Hexagonal Au3Zn from first principles

Au3Zn was derived from Cu3Zn (P-6m2) by replacing Cu by Au.

How was it computed?
Structure relaxed by r2SCAN in our DFT code. Relaxed separately: the hybrid HSE06 (our DFT code).

Computing times, on virtual CPUs of a shared AMD EPYC server
Method | k-points | One run
r2SCAN (our DFT code) | 14×14×4 | 43 s on 1 CPU
rSCAN (VASP) | 14×14×4 | not given
rMS-RPBEl (VASP) | 14×14×4 | not given
HSE06 (our DFT code) | 11×11×3 | 47 s on 2 CPUs
HSE12s (our DFT code) | 11×11×3 | 54 s on 2 CPUs
One run is the wall time to compute the 4-atom cell from scratch, at fixed geometry with those k-points, plus any analysis of its bands, orbitals and charges, which differs between methods.

The plasma energy is the unscreened one, from the bands' slopes on the Fermi surface, which was sampled on a fine grid of its own, and not on the k-mesh. It is not the plasmon's energy, which is shifted by transitions between bands. Among metals that have been measured, Drude fits to optical data mostly come within 10% of such values for simple and noble metals. They are up to about 40% lower for transition metals and their compounds, and lower still for strongly correlated ones. The mean over directions is a root mean square. Spin-orbit coupling can matter with Au: in tests on metals with 5d elements, it lowered the plasma energy by 5% typically and 17% at most. The resistivity is only the part that phonons cause in a perfect, ordered crystal, by the Boltzmann equation with harmonic phonons and no thermal expansion. In tests, half of 74 compounds measured 1.1 to 2 times r2SCAN's value, or 1.2 to 2.1 times PBEsol's, in part from their defects. A quarter measured more, carbides often several times as much, and a few about a third less than was computed. Spin-orbit coupling is left out, and can matter with Au: in tests with Ta, W, Re, Ir and Pt, leaving it out put the resistivity 4 to 36% low. The mean over directions is the inverse of the mean conductivity, and is near a polycrystal's value. HSE06 tends to make a metal's bands too wide and its moments too large, so a GGA is often nearer to measurement.

Where are the atoms?
data_Au3Zn
_symmetry_space_group_name_H-M 'P-6m2'
_symmetry_Int_Tables_number 187
_cell_length_a 2.943
_cell_length_b 2.943
_cell_length_c 8.947
_cell_angle_alpha 90
_cell_angle_beta 90
_cell_angle_gamma 120
loop_
_atom_site_label
_atom_site_fract_x
_atom_site_fract_y
_atom_site_fract_z
Au1 0.6667 0.3333 0
Au2 0 0 0.2698
Zn1 0.6667 0.3333 0.5

What is known of its stability?
At 0 K, r2SCAN finds no imaginary vibration in a supercell of 200 atoms.

What does the calculation predict?
Method | Formation energy (eV/atom) | Volume per atom (Å³) | Resistivity from phonons at 300 K (mean over directions), in μΩ cm | Drude plasma energy (mean over directions), in eV
r2SCAN | −0.090 | 16.77 | 9.39 | 7.73
HSE06 | −0.116 | 16.85 | n/a | n/a

It has no band gap in r2SCAN. It has none in HSE06 or HSE12s either.